Relaxed structures: W2VSe6

In W2VSe6, every V atom was replaced by Nb or Ta. Each began in the structure of W2VSe6, and the atoms and the lattice relaxed within its symmetry.

W2NbSe6 (Cm), relaxed in rev-vdW-DF2 (VASP):
{"group": "Cm", "cell": {"a": 12.928, "b": 3.36, "c": 10.078, "beta": 120.93}, "sites": [["Nb", "2a", 0.0577, 0.5, 0.1143], ["Se", "2a", 0.0584, 0.5, 0.8567], ["Se", "2a", 0.161, 0.5, 0.5826], ["Se", "2a", 0.232, 0, 0.1979], ["Se", "2a", 0.3269, 0, 0.9138], ["Se", "2a", 0.3935, 0.5, 0.5262], ["Se", "2a", 0.4953, 0.5, 0.2552], ["W", "2a", 0.223, 0, 0.4455], ["W", "2a", 0.387, 0.5, 0.774]]}

W2TaSe6 (Cm), relaxed in r2SCAN+D3(BJ) (VASP):
{"group": "Cm", "cell": {"a": 12.984, "b": 3.357, "c": 10.084, "beta": 121.05}, "sites": [["Se", "2a", 0.0027, 0, 0.7453], ["Se", "2a", 0.1084, 0, 0.4735], ["Se", "2a", 0.1709, 0.5, 0.0863], ["Se", "2a", 0.2705, 0.5, 0.8023], ["Se", "2a", 0.337, 0, 0.4174], ["Se", "2a", 0.4437, 0, 0.1429], ["Ta", "2a", 0.4424, 0, 0.8857], ["W", "2a", 0.1133, 0, 0.2266], ["W", "2a", 0.2766, 0.5, 0.5536]]}

W2TaSe6 (Cm), relaxed in rev-vdW-DF2 (VASP):
{"group": "Cm", "cell": {"a": 12.979, "b": 3.358, "c": 10.088, "beta": 121.06}, "sites": [["Se", "2a", 0.0581, 0.5, 0.8569], ["Se", "2a", 0.1614, 0.5, 0.5828], ["Se", "2a", 0.2312, 0, 0.1974], ["Se", "2a", 0.3275, 0, 0.9141], ["Se", "2a", 0.3933, 0.5, 0.5264], ["Se", "2a", 0.4956, 0.5, 0.2548], ["Ta", "2a", 0.0575, 0.5, 0.1139], ["W", "2a", 0.2234, 0, 0.4463], ["W", "2a", 0.3868, 0.5, 0.7737]]}

W2TaSe6 (Cm), held on the lattice of W2VSe6, relaxed in r2SCAN+D3(BJ) (VASP):
{"group": "Cm", "cell": {"a": 12.876, "b": 3.308, "c": 9.965, "beta": 121.1}, "sites": [["Se", "2a", 0.0045, 0, 0.7446], ["Se", "2a", 0.1067, 0, 0.4743], ["Se", "2a", 0.1725, 0.5, 0.0851], ["Se", "2a", 0.2687, 0.5, 0.8034], ["Se", "2a", 0.3387, 0, 0.4165], ["Se", "2a", 0.4419, 0, 0.1436], ["Ta", "2a", 0.4424, 0, 0.8859], ["W", "2a", 0.1133, 0, 0.2266], ["W", "2a", 0.2766, 0.5, 0.5537]]}

W2TaSe6 (Cm), held on the lattice of W2VSe6, relaxed in rev-vdW-DF2 (VASP):
{"group": "Cm", "cell": {"a": 12.87, "b": 3.312, "c": 9.966, "beta": 121.06}, "sites": [["Se", "2a", 0.0061, 0, 0.7444], ["Se", "2a", 0.105, 0, 0.4746], ["Se", "2a", 0.1741, 0.5, 0.0845], ["Se", "2a", 0.2671, 0.5, 0.8039], ["Se", "2a", 0.3403, 0, 0.4161], ["Se", "2a", 0.4402, 0, 0.1439], ["Ta", "2a", 0.4425, 0, 0.8863], ["W", "2a", 0.1133, 0, 0.2263], ["W", "2a", 0.2766, 0.5, 0.5537]]}
